Relaxed structures: PdNiAu6

Biaxial strain was applied to PdNiAu6 in the (001) plane. Positive strain is tensile. The atoms and the rest of the lattice relaxed, so that the only stress is the imposed one.

PdNiAu6 (I4/mmm), -2% biaxial strain in the (001) plane, relaxed in r2SCAN (VASP):
{"group": "I4/mmm", "cell": {"a": 4.018, "c": 16.162}, "sites": [["Au", "4e", 0, 0, 0.2508], ["Au", "8g", 0, 0.5, 0.1165], ["Ni", "2a", 0, 0, 0], ["Pd", "2b", 0, 0, 0.5]]}

PdNiAu6 (I4/mmm), -2% biaxial strain in the (001) plane, relaxed in PBEsol (Quantum ESPRESSO):
{"group": "I4/mmm", "cell": {"a": 3.947, "c": 16.182}, "sites": [["Au", "4e", 0, 0, 0.2507], ["Au", "8g", 0, 0.5, 0.1174], ["Ni", "2a", 0, 0, 0], ["Pd", "2b", 0, 0, 0.5]]}

PdNiAu6 (I4/mmm), -1% biaxial strain in the (001) plane, relaxed in r2SCAN (VASP):
{"group": "I4/mmm", "cell": {"a": 4.059, "c": 15.876}, "sites": [["Au", "4e", 0, 0, 0.2507], ["Au", "8g", 0, 0.5, 0.1166], ["Ni", "2a", 0, 0, 0], ["Pd", "2b", 0, 0, 0.5]]}

PdNiAu6 (I4/mmm), -1% biaxial strain in the (001) plane, relaxed in PBEsol (Quantum ESPRESSO):
{"group": "I4/mmm", "cell": {"a": 3.988, "c": 15.913}, "sites": [["Au", "4e", 0, 0, 0.2507], ["Au", "8g", 0, 0.5, 0.1174], ["Ni", "2a", 0, 0, 0], ["Pd", "2b", 0, 0, 0.5]]}

PdNiAu6 (I4/mmm), +1% biaxial strain in the (001) plane, relaxed in r2SCAN (VASP):
{"group": "I4/mmm", "cell": {"a": 4.141, "c": 15.313}, "sites": [["Au", "4e", 0, 0, 0.2505], ["Au", "8g", 0, 0.5, 0.1165], ["Ni", "2a", 0, 0, 0], ["Pd", "2b", 0, 0, 0.5]]}

PdNiAu6 (I4/mmm), +1% biaxial strain in the (001) plane, relaxed in PBEsol (Quantum ESPRESSO):
{"group": "I4/mmm", "cell": {"a": 4.068, "c": 15.366}, "sites": [["Au", "4e", 0, 0, 0.2504], ["Au", "8g", 0, 0.5, 0.1173], ["Ni", "2a", 0, 0, 0], ["Pd", "2b", 0, 0, 0.5]]}

PdNiAu6 (I4/mmm), +2% biaxial strain in the (001) plane, relaxed in r2SCAN (VASP):
{"group": "I4/mmm", "cell": {"a": 4.182, "c": 15.046}, "sites": [["Au", "4e", 0, 0, 0.2504], ["Au", "8g", 0, 0.5, 0.1165], ["Ni", "2a", 0, 0, 0], ["Pd", "2b", 0, 0, 0.5]]}

PdNiAu6 (I4/mmm), +2% biaxial strain in the (001) plane, relaxed in PBEsol (Quantum ESPRESSO):
{"group": "I4/mmm", "cell": {"a": 4.108, "c": 15.091}, "sites": [["Au", "4e", 0, 0, 0.2503], ["Au", "8g", 0, 0.5, 0.1172], ["Ni", "2a", 0, 0, 0], ["Pd", "2b", 0, 0, 0.5]]}

PdNiAu6 (I4/mmm), +2% biaxial strain in the (001) plane, other dimensions held, relaxed in r2SCAN (VASP):
{"group": "I4/mmm", "cell": {"a": 4.182, "c": 15.591}, "sites": [["Au", "4e", 0, 0, 0.2507], ["Au", "8g", 0, 0.5, 0.1161], ["Ni", "2a", 0, 0, 0], ["Pd", "2b", 0, 0, 0.5]]}

PdNiAu6 (I4/mmm), +2% biaxial strain in the (001) plane, other dimensions held, relaxed in PBEsol (Quantum ESPRESSO):
{"group": "I4/mmm", "cell": {"a": 4.108, "c": 15.637}, "sites": [["Au", "4e", 0, 0, 0.2506], ["Au", "8g", 0, 0.5, 0.1171], ["Ni", "2a", 0, 0, 0], ["Pd", "2b", 0, 0, 0.5]]}
